Relaxed structures: AlGa2P2As

In AlGa2P2As, one P atom in 10 (next to 2 Al and 2 Ga) was replaced by N or O. All runs used one cell of 30 atoms, in which the atoms and the lattice relaxed.

N substituting for P (next to 2 Al and 2 Ga) in AlGa2P2As (Imm2), 1 in 10, relaxed in PBE (Quantum ESPRESSO):
30
Lattice="7.7865 -3.899 0 -3.8934 -7.7985 0 5.84 1.9497 -8.26" pbc="T T T"
As 3.893 -1.95 -6.88
As 3.906 -5.923 -6.825
As 7.714 -5.894 -6.831
As 7.859 -1.904 -6.831
As 11.667 -1.875 -6.825
Al 3.819 -3.912 -5.452
Al 7.787 -3.899 -5.451
Al 3.968 0.013 -5.452
Al 4.214 -7.811 -5.237
Al 7.465 -7.786 -5.237
P 2.07 -7.826 -4.118
N 5.84 -7.798 -4.132
P 5.803 -3.983 -4.121
P 1.823 -3.871 -4.118
P 9.77 -3.815 -4.121
Ga 5.853 -9.524 -2.902
Ga 5.826 -6.073 -2.902
Ga 1.947 -5.849 -2.769
Ga 5.843 -1.994 -2.755
Ga 1.944 -1.905 -2.755
P 3.938 -9.734 -1.451
P -0.045 -1.963 -1.451
P 3.911 -5.917 -1.448
P -0.018 -5.781 -1.448
P 3.893 -1.95 -1.411
Ga -0.04 -7.757 -0.096
Ga 3.933 -3.941 -0.096
Ga 7.787 -3.899 -0.064
Ga 3.849 -7.836 -0.036
Ga 0.044 -3.861 -0.036

O substituting for P (next to 2 Al and 2 Ga) in AlGa2P2As (Imm2), 1 in 10, spin-polarized, relaxed in PBE (Quantum ESPRESSO):
30
Lattice="7.7752 -3.9423 0 -3.8934 -7.8961 0 5.8343 1.9769 -8.3543" pbc="T T T"
As 3.904 -5.951 -6.905
As 7.742 -5.944 -6.917
As 3.888 -1.971 -6.931
As 7.809 -1.94 -6.917
As 11.646 -1.933 -6.905
Al 3.796 -3.953 -5.495
Al 7.775 -3.942 -5.513
Al 3.979 0.01 -5.495
Al 4.203 -7.896 -5.405
Al 7.454 -7.885 -5.405
O 5.828 -7.89 -4.593
P 2.097 -7.896 -4.169
P 1.785 -3.942 -4.169
P 5.795 -3.94 -4.159
P 9.756 -3.945 -4.159
Ga 5.831 -9.904 -2.77
Ga 1.941 -5.919 -2.823
Ga 5.826 -5.876 -2.77
Ga 1.94 -1.985 -2.788
Ga 5.835 -1.958 -2.788
P 3.886 -9.866 -1.407
P 0.012 -5.893 -1.429
P 3.87 -5.945 -1.429
P -0.005 -1.972 -1.407
P 3.888 -1.971 -1.419
Ga -0.019 -7.872 -0.076
Ga 3.901 -3.966 -0.076
Ga 3.87 -7.903 -0.041
Ga 0.012 -3.935 -0.041
Ga 7.775 -3.942 -0.026
